Crystal record: Sr4CdHgAs4 (Cm)

Sr4CdHgAs4 was modelled from Sr2CdAs2 (Cmc21) by replacing 50% of the Cd by Hg in an ordered pattern.

Method
Our DFT code relaxed the cell in HSE06, with our DFT code's soft PAW datasets, plane waves to 420 eV, Gaussian smearing of 0.02 eV, and energies, forces and stresses corrected to twice the k-points along each axis by r2SCAN's change. That geometry also served for r2SCAN+D4+SOC (our DFT code). A copy was also relaxed with r2SCAN (our DFT code).

Computing times, on virtual CPUs of a shared Intel Xeon server
Method | k-points | One run
HSE06 (our DFT code) | 4×2×4 | 2.6 min on 2 CPUs
r2SCAN (our DFT code) | 6×4×6 | 2.6 min on 2 CPUs
r2SCAN+D4+SOC (our DFT code) | 6×4×6 | 4.3 min on 4 CPUs
HISS (our DFT code) | 4×2×4 | 2.4 min on 2 CPUs
One run is the wall time to compute the 10-atom cell from scratch, at fixed geometry with those k-points, plus any analysis of its bands, orbitals and charges, which differs between methods. Semilocal runs correct the energies, forces and stresses of HSE06 (our DFT code) and HISS (our DFT code) for a coarse k-mesh, and a single run's time leaves them out.

The HSE06 k-mesh is coarse, which can put its gap about 0.05 eV off.

Structure
The crystal is monoclinic (Cm). Its primitive cell in POSCAR format:
Sr4CdHgAs4
1.0
4.4624 0 0
0 0.0063 7.6644
2.2312 -8.4806 -0.007
As Sr Hg Cd
4 4 1 1
Direct
0.1751 0.2481 0.6498
0.8245 0.748 0.3509
0.4374 0.2905 0.1252
0.5642 0.7945 0.8716
0.0335 0.4999 0.9331
0.9653 0.9961 0.0695
0.2029 0.8438 0.5941
0.7973 0.3445 0.4053
0.4038 0.654 0.1924
0.5959 0.1568 0.8081

Stability
At 0 K, HSE06 finds no imaginary vibration at the zone centre.

Properties
Property | HSE06 | r2SCAN | r2SCAN+D4+SOC
Band gap (eV) | 0.86 | 0.60 | 0.56
Formation energy (eV/atom) | −1.048 | −1.114 | n/a
Volume per atom (Å³) | 29.01 | 28.96 | n/a
Harmonic-mean electron mass (m_e) | n/a | 0.111 | 0.110
Harmonic-mean hole mass (m_e) | n/a | 0.25 | 0.23

In HSE06 the gap is direct. Local-orbital PBEsol in the program CP2K disagrees on the band gap, giving 0.21 eV. AM05 in the program VASP disagrees on the band gap, giving 0.23 eV.